Relaxed structures: LuPdAs

One point defect at a time was put into LuPdAs: Pd-on-Lu antisite; Pd interstitial; H interstitial. The perfect cell has 27 atoms. Its lattice was held, and the atoms relaxed.

LuPdAs (P31m), relaxed in PBEsol:
{"group": "P31m", "cell": {"a": 6.907, "c": 3.887}, "sites": [["As", "1a", 0, 0, 0.9997], ["As", "2b", "1/3", "2/3", 0.5007], ["Lu", "3c", 0, 0.4058, 0.0003], ["Pd", "3c", 0, 0.7374, 0.4993]]}

A neutral Pd-on-Lu antisite in LuPdAs (P31m), 27-atom cell, relaxed in PBEsol:
27
Lattice="-3.4534 -5.9814 -3.8868 -3.4534 5.9814 -3.8868 6.9067 0 -3.8868" pbc="T T T"
Pd 0.877 -1.57 -9.707
Pd -1.771 0 -9.725
Pd 0.877 1.57 -9.707
Lu 2.052 -3.563 -7.773
Lu -1.418 -2.38 -7.774
As -6.792 0 -7.757
As 0.042 0 -7.756
Lu 2.831 0 -7.803
Lu -1.418 2.38 -7.774
Lu 2.052 3.563 -7.773
Pd -4.222 0 -7.679
Pd -2.57 -4.456 -5.821
As -0.007 -4.028 -5.835
As -3.448 -1.989 -5.839
As 3.463 -1.979 -5.828
Pd 0.913 -1.591 -5.839
Pd -1.838 0 -5.848
Pd 5.164 0 -5.839
Pd 0.913 1.591 -5.839
As -3.448 1.989 -5.839
As 3.463 1.979 -5.828
As -0.007 4.028 -5.835
Pd -2.57 4.456 -5.821
Lu -1.391 -2.505 -3.899
As -0.046 0 -3.934
Lu 2.782 0 -3.876
Lu -1.391 2.505 -3.899

A neutral Pd-on-Lu antisite in LuPdAs (P31m), 27-atom cell, relaxed in r2SCAN:
27
Lattice="-3.489 -6.0431 -3.9247 -3.489 6.0431 -3.9247 6.978 0 -3.9247" pbc="T T T"
Pd -1.8 0 -9.881
Pd 0.852 -1.647 -9.793
Pd 0.852 1.647 -9.793
Lu 2.085 -3.613 -7.855
Lu -1.426 -2.383 -7.865
As 0.044 0 -7.858
Lu 2.846 0 -7.91
Lu -1.426 2.383 -7.865
Lu 2.085 3.613 -7.855
As -6.854 0 -7.838
Pd -4.325 0 -7.548
Pd -2.583 -4.494 -5.877
As -0.002 -4.046 -5.918
As -3.475 -2.021 -5.894
As 3.498 -1.976 -5.896
Pd 0.935 -1.615 -5.904
Pd -1.854 0 -5.874
Pd 5.218 0 -5.894
Pd 0.935 1.615 -5.904
As -3.475 2.021 -5.894
As 3.498 1.976 -5.896
As -0.002 4.046 -5.918
Pd -2.583 4.494 -5.877
As -0.042 0 -3.972
Lu -1.389 -2.523 -3.94
Lu 2.797 0 -3.915
Lu -1.389 2.523 -3.94

A neutral Pd interstitial in LuPdAs (P31m), 27-atom cell, relaxed in PBEsol:
28
Lattice="-3.4534 -5.9814 -3.8868 -3.4534 5.9814 -3.8868 6.9067 0 -3.8868" pbc="T T T"
Pd 0.845 -1.466 -9.76
Pd -1.725 0.018 -9.761
Pd 0.775 1.38 -8.68
Lu 1.96 -3.506 -7.903
Lu -4.049 -0.037 -7.903
Lu -1.518 -2.591 -7.844
Lu 2.809 -0.038 -7.753
Lu -1.47 2.432 -7.753
Lu 2.054 3.595 -7.772
As -0.221 -0.345 -7.522
Pd 0.872 1.547 -5.955
Pd -2.538 -4.359 -5.901
As 0.047 -4.013 -5.903
As 3.57 -2.013 -5.902
As -3.531 -1.947 -5.903
As 3.436 2.016 -5.908
As -3.561 2.104 -5.902
As -0.004 4.002 -5.908
Pd 1.086 -1.635 -5.84
Pd -1.991 0.142 -5.84
Lu -1.249 -2.125 -4.158
Lu 2.871 -0.011 -3.962
As 0.101 0.211 -3.955
Lu -1.477 2.499 -3.962
Pd -2.424 -4.161 -3.225
Pd 0.92 -1.515 -2.059
Pd -1.804 0.058 -2.059
As -0.08 -0.101 -0.192

A neutral Pd interstitial in LuPdAs (P31m), 27-atom cell, relaxed in r2SCAN:
28
Lattice="-3.489 -6.0431 -3.9247 -3.489 6.0431 -3.9247 6.978 0 -3.9247" pbc="T T T"
Pd 0.852 -1.509 -9.86
Pd -1.765 0.003 -9.86
Pd 0.776 1.382 -8.776
Lu 1.996 -3.574 -7.977
Lu -4.126 -0.04 -7.977
Lu -1.521 -2.596 -7.914
Lu 2.077 3.634 -7.856
Lu 2.819 -0.034 -7.825
Lu -1.472 2.443 -7.825
As -0.212 -0.33 -7.562
Pd -2.548 -4.375 -5.965
As 0.051 -4.068 -5.959
As -3.581 -1.971 -5.959
As 3.612 -2.022 -5.957
Pd 0.9 1.597 -5.994
As 3.471 2.036 -5.957
As -3.589 2.136 -5.957
As -0.005 4.042 -5.957
Pd 1.116 -1.703 -5.941
Pd -2.066 0.133 -5.941
Lu -1.245 -2.119 -4.204
Lu 2.878 -0.015 -3.997
As 0.106 0.222 -3.978
Lu -1.485 2.504 -3.997
Pd -2.429 -4.17 -3.26
Pd 0.947 -1.543 -2.081
Pd -1.842 0.068 -2.081
As -0.074 -0.091 -0.178

A neutral H interstitial in LuPdAs (P31m), 27-atom cell, relaxed in PBEsol:
28
Lattice="-3.4534 -5.9814 -3.8868 -3.4534 5.9814 -3.8868 6.9067 0 -3.8868" pbc="T T T"
Pd 0.874 1.55 -9.784
Pd 0.889 -1.588 -9.665
Pd -1.852 -0.006 -9.664
Lu 2.12 -3.597 -7.779
Lu -1.402 -2.392 -7.769
Lu 2.808 0 -7.771
Lu -4.207 0.056 -7.779
As 0.02 0.071 -7.781
Lu -1.436 2.451 -7.771
Lu 1.961 3.434 -7.764
As 3.304 5.76 -7.732
Pd 0.896 -1.534 -5.857
Pd -1.808 0.028 -5.857
Pd 5.101 0.015 -5.851
Pd -2.57 4.444 -5.851
Pd -2.558 -4.393 -5.836
As 0.028 -3.948 -5.842
As 3.437 -1.963 -5.83
As -3.465 -1.932 -5.842
Pd 0.886 1.572 -5.799
As -3.451 2.014 -5.83
As 3.448 1.987 -5.8
As -0.035 3.998 -5.8
H -2.41 -4.138 -3.96
Lu -1.371 -2.337 -3.901
Lu 2.823 0.006 -3.869
As 0.024 0.079 -3.877
Lu -1.439 2.466 -3.869

A neutral H interstitial in LuPdAs (P31m), 27-atom cell, relaxed in r2SCAN:
28
Lattice="-3.489 -6.0431 -3.9247 -3.489 6.0431 -3.9247 6.978 0 -3.9247" pbc="T T T"
Pd 0.905 -1.641 -9.733
Pd -1.906 -0.018 -9.733
Pd 0.884 1.569 -9.687
Lu 2.275 -3.71 -7.874
Lu -1.397 -2.382 -7.853
Lu -4.383 0.134 -7.874
Lu 2.81 -0.014 -7.837
As 0.009 0.053 -7.803
Lu -1.45 2.445 -7.837
Lu 1.98 3.468 -7.811
As 3.314 5.778 -7.781
As 0.07 -3.978 -5.933
As 3.481 -1.998 -5.881
As -3.513 -1.91 -5.933
Pd 0.939 -1.572 -5.89
Pd -1.864 0.046 -5.89
Pd 5.143 -0.013 -5.919
As -3.503 2.035 -5.881
As 3.512 1.996 -5.855
As -0.06 4.059 -5.855
Pd -2.615 4.466 -5.919
Pd 0.921 1.633 -5.81
H -2.393 -4.107 -4.097
Lu -1.392 -2.374 -3.963
Lu 2.84 0.005 -3.917
As 0.012 0.058 -3.936
Lu -1.448 2.48 -3.917
Pd 0.936 1.659 -2.151
